In6TeS5 (Cm)

This crystal was built from InTe (R-3m) by replacing 83.3% of the Te by S in an ordered pattern.

r2SCAN+D3(BJ): meta-GGA DFT (our DFT code), gave the structure
G0W0@r2SCAN: many-body GW (VASP), at the r2SCAN+D3(BJ) geometry

Computing times, on virtual CPUs of a shared AMD EPYC server
Method | k-points | One run
r2SCAN+D3(BJ) (our DFT code) | 4×4×3 | 1.7 min on 1 CPU
HSE06+D3(BJ) (our DFT code) | 3×3×2 | 2.6 min on 1 CPU
G0W0@r2SCAN (VASP) | 3×3×2 | not given
evGW@r2SCAN (VASP) | 2×2×2 | not given
One run is the wall time to compute the 12-atom cell from scratch, at fixed geometry with those k-points, plus any analysis of its bands, orbitals and charges, which differs between methods. Semilocal runs correct the energies, forces and stresses of HSE06+D3(BJ) (our DFT code) for a coarse k-mesh, and a single run's time leaves them out.

The G0W0@r2SCAN gap is rough, as its basis and k-mesh aren't fully converged. Spin-orbit coupling is left out of the properties listed below, though the crystal holds Te. The formation energy's elemental references include the S8 molecule.

data_In6TeS5
_symmetry_space_group_name_H-M 'Cm'
_symmetry_Int_Tables_number 8
_cell_length_a 6.833
_cell_length_b 11.834
_cell_length_c 8.725
_cell_angle_alpha 90
_cell_angle_beta 105.17
_cell_angle_gamma 90
loop_
_atom_site_label
_atom_site_fract_x
_atom_site_fract_y
_atom_site_fract_z
In1 0.7321 0 0.1608
In2 0.2147 0.1725 0.1614
In3 0.1094 0.1673 0.8305
In4 0.611 0 0.8297
S1 0.9011 0 0.6961
S2 0.3972 0.1665 0.6962
S3 0.4329 0.3335 0.2984
Te1 0.4474 0 0.3403

At 0 K, r2SCAN+D3(BJ) finds no imaginary vibration at the zone centre. Its r2SCAN+D3(BJ) energy of mixing from InTe and InS in the R-3m structure is +13 meV/atom.

Method | Band gap (eV) | Formation energy (eV/atom) | Volume per atom (Å³)
r2SCAN+D3(BJ) | 1.12 | −0.694 | 28.37
G0W0@r2SCAN | 1.70 | n/a | n/a

In r2SCAN+D3(BJ) the gap is direct in this ordered cell; the valence edge is mainly S p; the conduction edge is mainly In s and S s. evGW@r2SCAN tends to overestimate gaps. The self-consistent evGW@r2SCAN in the program VASP gives a band gap of 1.87 eV. rVV10 in our DFT code disagrees on the band gap, giving 0.28 eV. LDA in the program VASP disagrees on the band gap, giving 0.51 eV.